Relaxed structures: Ti2WNi

In Ti2WNi, a fraction x of the Ni atoms was replaced by Pd. Every composition used one cell of 12 atoms with 3 of these sites, and the atoms and the lattice relaxed.

Ti2WNi (Immm), relaxed in r2SCAN:
{"group": "Immm", "cell": {"a": 4.346, "b": 4.347, "c": 6.145}, "sites": [["Ni", "2c", 0, 0, 0.5], ["Ti", "4j", 0, 0.5, 0.25], ["W", "2a", 0, 0, 0]]}

Ti2WNi (started in Immm), relaxed in PBEsol:
{"group": "I4/mmm", "cell": {"a": 4.316, "c": 6.101}, "sites": [["Ni", "2b", 0, 0, 0.5], ["Ti", "4d", 0, 0.5, 0.25], ["W", "2a", 0, 0, 0]]}

Ti2WNi (started in Immm), relaxed in r2SCAN+rVV10:
{"group": "I4/mmm", "cell": {"a": 4.334, "c": 6.127}, "sites": [["Ni", "2b", 0, 0, 0.5], ["Ti", "4d", 0, 0.5, 0.25], ["W", "2a", 0, 0, 0]]}

Ti2WNi (Immm), relaxed in HSE06:
{"group": "Immm", "cell": {"a": 4.34, "b": 4.341, "c": 6.138}, "sites": [["Ni", "2c", 0, 0, 0.5], ["Ti", "4j", 0, 0.5, 0.25], ["W", "2a", 0, 0, 0]]}

Ti2WNi (Immm), relaxed in HSEsol:
{"group": "Immm", "cell": {"a": 4.302, "b": 4.304, "c": 6.085}, "sites": [["Ni", "2c", 0, 0, 0.5], ["Ti", "4j", 0, 0.5, 0.2499], ["W", "2a", 0, 0, 0]]}

Ti6W3Ni2Pd (Immm), relaxed in PBEsol:
{"group": "Immm", "cell": {"a": 4.348, "b": 6.152, "c": 13.037}, "sites": [["Ni", "4j", 0, 0.5, 0.333], ["Pd", "2d", 0, 0.5, 0], ["Ti", "4h", 0, 0.2561, 0.5], ["Ti", "8l", 0, 0.2471, 0.1691], ["W", "2a", 0, 0, 0], ["W", "4i", 0, 0, 0.3329]]}

Ti6W3Ni2Pd (Immm), relaxed in r2SCAN+rVV10:
{"group": "Immm", "cell": {"a": 4.366, "b": 6.178, "c": 13.09}, "sites": [["Ni", "4j", 0, 0.5, 0.3331], ["Pd", "2d", 0, 0.5, 0], ["Ti", "4h", 0, 0.2559, 0.5], ["Ti", "8l", 0, 0.2472, 0.169], ["W", "2a", 0, 0, 0], ["W", "4i", 0, 0, 0.3327]]}

Ti6W3Ni2Pd (Immm), relaxed in HSE06:
{"group": "Immm", "cell": {"a": 4.372, "b": 6.186, "c": 13.108}, "sites": [["Ni", "4j", 0, 0.5, 0.3331], ["Pd", "2d", 0, 0.5, 0], ["Ti", "4h", 0, 0.2555, 0.5], ["Ti", "8l", 0, 0.2474, 0.1689], ["W", "2a", 0, 0, 0], ["W", "4i", 0, 0, 0.3327]]}

Ti6W3Ni2Pd (Immm), relaxed in HSEsol:
{"group": "Immm", "cell": {"a": 4.336, "b": 6.133, "c": 12.996}, "sites": [["Ni", "4j", 0, 0.5, 0.333], ["Pd", "2d", 0, 0.5, 0], ["Ti", "4h", 0, 0.2557, 0.5], ["Ti", "8l", 0, 0.2473, 0.169], ["W", "2a", 0, 0, 0], ["W", "4i", 0, 0, 0.3327]]}

Ti6W3NiPd2 (Immm), relaxed in PBEsol:
{"group": "Immm", "cell": {"a": 4.379, "b": 6.195, "c": 13.128}, "sites": [["Ni", "2d", 0, 0.5, 0], ["Pd", "4j", 0, 0.5, 0.3335], ["Ti", "4h", 0, 0.244, 0.5], ["Ti", "8l", 0, 0.2532, 0.164], ["W", "2a", 0, 0, 0], ["W", "4i", 0, 0, 0.3338]]}

Ti6W3NiPd2 (Immm), relaxed in r2SCAN+rVV10:
{"group": "Immm", "cell": {"a": 4.397, "b": 6.221, "c": 13.182}, "sites": [["Ni", "2d", 0, 0.5, 0], ["Pd", "4j", 0, 0.5, 0.3335], ["Ti", "4h", 0, 0.2442, 0.5], ["Ti", "8l", 0, 0.2531, 0.1641], ["W", "2a", 0, 0, 0], ["W", "4i", 0, 0, 0.334]]}

Ti2WPd (Immm), relaxed in r2SCAN:
{"group": "Immm", "cell": {"a": 4.438, "b": 4.441, "c": 6.28}, "sites": [["Pd", "2c", 0, 0, 0.5], ["Ti", "4j", 0, 0.5, 0.25], ["W", "2a", 0, 0, 0]]}

Ti2WPd (Immm), relaxed in PBEsol:
{"group": "Immm", "cell": {"a": 4.407, "b": 4.409, "c": 6.234}, "sites": [["Pd", "2c", 0, 0, 0.5], ["Ti", "4j", 0, 0.5, 0.25], ["W", "2a", 0, 0, 0]]}

Ti2WPd (Immm), relaxed in r2SCAN+rVV10:
{"group": "Immm", "cell": {"a": 4.425, "b": 4.428, "c": 6.261}, "sites": [["Pd", "2c", 0, 0, 0.5], ["Ti", "4j", 0, 0.5, 0.25], ["W", "2a", 0, 0, 0]]}

Ti2WPd (Immm), relaxed in HSE06:
{"group": "Immm", "cell": {"a": 4.43, "b": 4.431, "c": 6.267}, "sites": [["Pd", "2c", 0, 0, 0.5], ["Ti", "4j", 0, 0.5, 0.25], ["W", "2a", 0, 0, 0]]}
